Orthorhombic Ti3Pt2PdZn2Al from first principles

The starting structure is a calculated one from the Open Quantum Materials Database.

How was it computed?
Structure relaxed by r2SCAN in our DFT code. Relaxed separately: the hybrid HSE06 (our DFT code), PBEsol (our DFT code) and the machine-learned potential SevenNet-l3i5.

Computing times, on virtual CPUs of a shared AMD EPYC server
Method | k-points | One run
r2SCAN (our DFT code) | 11×5×5 | 89 s on 1 CPU
r2SCAN (GPAW) | 11×5×5 | not given
PBEsol (our DFT code) | 11×5×5 | 54 s on 1 CPU
r2SCAN+rVV10+SOC (our DFT code) | 11×5×5 | 1.7 min on 12 CPUs
mBEEF (VASP) | 11×5×5 | not given
HSE06 (our DFT code) | 10×5×5 | 68 s on 6 CPUs
SevenNet-l3i5 | n/a | under 1 s on 1 CPU
PBEsol+DMFT (w2dynamics) | 12×6×6 | not given
One run is the wall time to compute the 9-atom cell from scratch, at fixed geometry with those k-points, plus any analysis of its bands, orbitals and charges, which differs between methods. DMFT's k-points and times are for primitive cells, which can have fewer atoms, and one run covers its bands and all the iterations of its loop.

HSE06 tends to make a metal's bands too wide and its moments too large, so a GGA is often nearer to measurement. The density of states is a broadened average over interpolated bands, and can be 20% or more from the value at the Fermi level itself.

What does the calculation predict?
Property | r2SCAN | HSE06 | PBEsol | SevenNet-l3i5
Formation energy (eV/atom) | −0.762 | −0.794 | −0.736 | −0.772
Volume per atom (Å³) | 15.00 | 14.98 | 14.73 | 15.41
Bulk modulus (GPa) | n/a | n/a | 172 | 145
Density of states at E_F (states/eV per atom) | 0.59 | 0.44 | 0.59 | n/a
Shear modulus (GPa) | n/a | n/a | 81 | 37
Debye temperature from elasticity (K) | n/a | n/a | 386 | 267
Highest phonon at Γ (cm⁻¹) | n/a | n/a | 345 | 306

It has no band gap in r2SCAN, and the states at the Fermi level are mainly Ti d. It has none in HSE06 either. Dynamical mean-field theory (PBEsol+DMFT in w2dynamics; U = 5.1 eV and J = 0.7 eV on Pd d; U = 3.7 eV and J = 0.57 eV on Ti d) describes the paramagnet at 600 K. Such results depend on U and J. The paramagnet is a Fermi liquid. It has a mass enhancement of 1.3 and no large unscreened d moment.

What is known of its stability?
At 0 K, PBEsol finds no imaginary vibration at the zone centre.

Where are the atoms?
data_Ti3Pt2PdZn2Al
_symmetry_space_group_name_H-M 'Amm2'
_symmetry_Int_Tables_number 38
_cell_length_a 2.823
_cell_length_b 12.895
_cell_length_c 7.419
_cell_angle_alpha 90
_cell_angle_beta 90
_cell_angle_gamma 90
loop_
_atom_site_label
_atom_site_fract_x
_atom_site_fract_y
_atom_site_fract_z
Al1 0.5 0 0.3448
Ti1 0 0 0.9993
Ti2 0 0.1904 0.4529
Zn1 0.5 0.352 0.2827
Pd1 0 0 0.6313
Pt1 0.5 0.1635 0.1396